Relaxed structures: CoSbS

Biaxial strain was applied to CoSbS in the (001) plane. Positive strain is tensile. Indices refer to the conventional cell of the ordered crystal (P213). The atoms and the rest of the lattice relaxed, so that the only stress is the imposed one.

CoSbS (P213), relaxed in PW91 (SIESTA):
{"group": "P2_13", "cell": {"a": 5.877}, "sites": [["Co", "4a", 0.0204, 0.0204, 0.0204], ["S", "4a", 0.1233, 0.8767, 0.3767], ["Sb", "4a", 0.1293, 0.6293, 0.8707]]}

CoSbS (P213), -0.8% biaxial strain in the (001) plane, relaxed in PBEsol (VASP):
{"group": "P2_12_12_1", "cell": {"a": 5.708, "b": 5.708, "c": 5.773}, "sites": [["Co", "4a", 0.0215, 0.0214, 0.0213], ["S", "4a", 0.1231, 0.8763, 0.3757], ["Sb", "4a", 0.1295, 0.6296, 0.8691]]}

CoSbS (P213), -1.6% biaxial strain in the (001) plane, relaxed in PBEsol (VASP):
{"group": "P2_12_12_1", "cell": {"a": 5.662, "b": 5.662, "c": 5.793}, "sites": [["Co", "4a", 0.0219, 0.0216, 0.0215], ["S", "4a", 0.1226, 0.8762, 0.3749], ["Sb", "4a", 0.1292, 0.6294, 0.8679]]}

CoSbS (P213), -2.4% biaxial strain in the (001) plane, relaxed in PBEsol (VASP):
{"group": "P2_12_12_1", "cell": {"a": 5.616, "b": 5.616, "c": 5.815}, "sites": [["Co", "4a", 0.0224, 0.0218, 0.0217], ["S", "4a", 0.122, 0.8762, 0.374], ["Sb", "4a", 0.1289, 0.6292, 0.8666]]}

CoSbS (P213), -2.4% biaxial strain in the (001) plane, relaxed in r2SCAN (GPAW):
{"group": "P2_12_12_1", "cell": {"a": 5.693, "b": 5.693, "c": 5.882}, "sites": [["Co", "4a", 0.0178, 0.0181, 0.0172], ["S", "4a", 0.1204, 0.878, 0.3769], ["Sb", "4a", 0.1258, 0.6262, 0.8706]]}

CoSbS (P213), -2.4% biaxial strain in the (001) plane, relaxed in PW91 (SIESTA):
{"group": "P2_12_12_1", "cell": {"a": 5.736, "b": 5.736, "c": 5.933}, "sites": [["Co", "4a", 0.0215, 0.0214, 0.021], ["S", "4a", 0.122, 0.8763, 0.3746], ["Sb", "4a", 0.1285, 0.629, 0.8674]]}

CoSbS (P213), -2.4% biaxial strain in the (001) plane, other dimensions held, relaxed in PBEsol (VASP):
{"group": "P2_12_12_1", "cell": {"a": 5.616, "b": 5.616, "c": 5.754}, "sites": [["Co", "4a", 0.0225, 0.022, 0.0221], ["S", "4a", 0.1226, 0.876, 0.3744], ["Sb", "4a", 0.1296, 0.6297, 0.8671]]}
